Relaxed structures: TiSSe

In TiSSe, every Ti atom was replaced by V, Sn or W. Each began in the structure of TiSSe, and the atoms and the lattice relaxed within its symmetry.

VSSe (P-3m1), spin-polarized, relaxed in PBE+D3(BJ):
{"group": "P-3m1", "cell": {"a": 3.212, "c": 12.044}, "sites": [["S", "2d", "1/3", "2/3", 0.6179], ["Se", "2d", "1/3", "2/3", 0.873], ["V", "2d", "1/3", "2/3", 0.2647]]}

VSSe (P-3m1), held on the lattice of TiSSe, spin-polarized, relaxed in PBE+D3(BJ):
{"group": "P-3m1", "cell": {"a": 3.381, "c": 11.999}, "sites": [["S", "2d", "1/3", "2/3", 0.6221], ["Se", "2d", "1/3", "2/3", 0.8712], ["V", "2d", "1/3", "2/3", 0.2639]]}
